Relaxed structures: AuSn2

In AuSn2, every Au atom was replaced by Ni, Cu, Pd or Ag. Each began in the structure of AuSn2, and the atoms and the lattice relaxed within its symmetry.

AuSn2 (Pnnm), relaxed in AM05 (VASP):
{"group": "Pnnm", "cell": {"a": 5.498, "b": 6.966, "c": 3.86}, "sites": [["Au", "2a", 0, 0, 0], ["Sn", "4g", 0.1927, 0.3587, 0]]}

AuSn2 (Pnnm), relaxed in HISS+SOC (our DFT code):
{"group": "Pnnm", "cell": {"a": 5.577, "b": 6.868, "c": 3.868}, "sites": [["Au", "2a", 0, 0, 0], ["Sn", "4g", 0.1942, 0.3623, 0]]}

NiSn2 (Pnnm), unstable to distortion according to a learned potential, relaxed in PBEsol (our DFT code):
{"group": "Pnnm", "cell": {"a": 5.696, "b": 6.305, "c": 3.419}, "sites": [["Ni", "2a", 0, 0, 0], ["Sn", "4g", 0.2182, 0.3482, 0]]}

NiSn2 (Pnnm), unstable to distortion according to a learned potential, relaxed in AM05 (VASP):
{"group": "Pnnm", "cell": {"a": 5.711, "b": 6.272, "c": 3.413}, "sites": [["Ni", "2a", 0, 0, 0], ["Sn", "4g", 0.2204, 0.3467, 0]]}

NiSn2 (Pnnm), unstable to distortion according to a learned potential, relaxed in HSE06 (our DFT code) (doubtful: it relaxed to a cell whose proportions differ from the given one's by over 8%):
{"group": "Pnnm", "cell": {"a": 5.955, "b": 6.244, "c": 3.294}, "sites": [["Ni", "2a", 0, 0, 0], ["Sn", "4g", 0.2097, 0.356, 0]]}

NiSn2 (Pnnm), unstable to distortion according to a learned potential, relaxed in HISS+SOC (our DFT code) (doubtful: it relaxed to a cell whose proportions differ from the given one's by over 8%):
{"group": "Pnnm", "cell": {"a": 5.92, "b": 6.217, "c": 3.273}, "sites": [["Ni", "2a", 0, 0, 0], ["Sn", "4g", 0.2092, 0.3564, 0]]}

CuSn2 (Pnnm), relaxed in r2SCAN (our DFT code):
{"group": "Pnnm", "cell": {"a": 5.335, "b": 6.796, "c": 3.69}, "sites": [["Cu", "2a", 0, 0, 0], ["Sn", "4g", 0.2018, 0.3496, 0]]}

CuSn2 (Pnnm), relaxed in PBEsol (our DFT code):
{"group": "Pnnm", "cell": {"a": 5.401, "b": 6.851, "c": 3.524}, "sites": [["Cu", "2a", 0, 0, 0], ["Sn", "4g", 0.1945, 0.3472, 0]]}

CuSn2 (Pnnm), relaxed in AM05 (VASP):
{"group": "Pnnm", "cell": {"a": 5.423, "b": 6.872, "c": 3.488}, "sites": [["Cu", "2a", 0, 0, 0], ["Sn", "4g", 0.1925, 0.3464, 0]]}

PdSn2 (Pnnm), relaxed in AM05 (VASP):
{"group": "Pnnm", "cell": {"a": 6.377, "b": 6.51, "c": 3.182}, "sites": [["Pd", "2a", 0, 0, 0], ["Sn", "4g", 0.1873, 0.3679, 0]]}

PdSn2 (Pnnm), relaxed in BEEF-vdW (VASP):
{"group": "Pnnm", "cell": {"a": 6.586, "b": 6.651, "c": 3.293}, "sites": [["Pd", "2a", 0, 0, 0], ["Sn", "4g", 0.1882, 0.3706, 0]]}

PdSn2 (Pnnm), relaxed in HSE06 (our DFT code):
{"group": "Pnnm", "cell": {"a": 6.418, "b": 6.489, "c": 3.227}, "sites": [["Pd", "2a", 0, 0, 0], ["Sn", "4g", 0.1878, 0.3723, 0]]}

PdSn2 (Pnnm), relaxed in HISS+SOC (our DFT code):
{"group": "Pnnm", "cell": {"a": 6.425, "b": 6.435, "c": 3.214}, "sites": [["Pd", "2a", 0, 0, 0], ["Sn", "4g", 0.1877, 0.3755, 0]]}

AgSn2 (Pnnm), unstable to distortion according to a learned potential, relaxed in r2SCAN (our DFT code):
{"group": "Pnnm", "cell": {"a": 4.698, "b": 7.386, "c": 4.426}, "sites": [["Ag", "2a", 0, 0, 0], ["Sn", "4g", 0.2042, 0.3487, 0]]}

AgSn2 (Pnnm), unstable to distortion according to a learned potential, relaxed in AM05 (VASP):
{"group": "Pnnm", "cell": {"a": 4.612, "b": 7.348, "c": 4.385}, "sites": [["Ag", "2a", 0, 0, 0], ["Sn", "4g", 0.2074, 0.3472, 0]]}

AgSn2 (Pnnm), unstable to distortion according to a learned potential, relaxed in HSE06 (our DFT code):
{"group": "Pnnm", "cell": {"a": 4.677, "b": 7.418, "c": 4.429}, "sites": [["Ag", "2a", 0, 0, 0], ["Sn", "4g", 0.2025, 0.3474, 0]]}

AgSn2 (Pnnm), unstable to distortion according to a learned potential, relaxed in HISS+SOC (our DFT code):
{"group": "Pnnm", "cell": {"a": 4.669, "b": 7.393, "c": 4.417}, "sites": [["Ag", "2a", 0, 0, 0], ["Sn", "4g", 0.2007, 0.3476, 0]]}

CuSn2 (Pnnm), held on the lattice of AuSn2, relaxed in r2SCAN (our DFT code):
{"group": "Pnnm", "cell": {"a": 5.447, "b": 6.973, "c": 4.001}, "sites": [["Cu", "2a", 0, 0, 0], ["Sn", "4g", 0.2135, 0.353, 0]]}

CuSn2 (Pnnm), held on the lattice of AuSn2, relaxed in PBEsol (our DFT code):
{"group": "Pnnm", "cell": {"a": 5.502, "b": 6.975, "c": 3.873}, "sites": [["Cu", "2a", 0, 0, 0], ["Sn", "4g", 0.2107, 0.3503, 0]]}

CuSn2 (Pnnm), held on the lattice of AuSn2, relaxed in AM05 (VASP):
{"group": "Pnnm", "cell": {"a": 5.497, "b": 6.966, "c": 3.86}, "sites": [["Cu", "2a", 0, 0, 0], ["Sn", "4g", 0.2101, 0.3497, 0]]}

CuSn2 (Pnnm), held on the lattice of AuSn2, relaxed in HSE06 (our DFT code):
{"group": "Pnnm", "cell": {"a": 5.656, "b": 6.917, "c": 3.875}, "sites": [["Cu", "2a", 0, 0, 0], ["Sn", "4g", 0.2077, 0.353, 0]]}

CuSn2 (Pnnm), held on the lattice of AuSn2, relaxed in HISS+SOC (our DFT code):
{"group": "Pnnm", "cell": {"a": 5.573, "b": 6.869, "c": 3.871}, "sites": [["Cu", "2a", 0, 0, 0], ["Sn", "4g", 0.2066, 0.3525, 0]]}
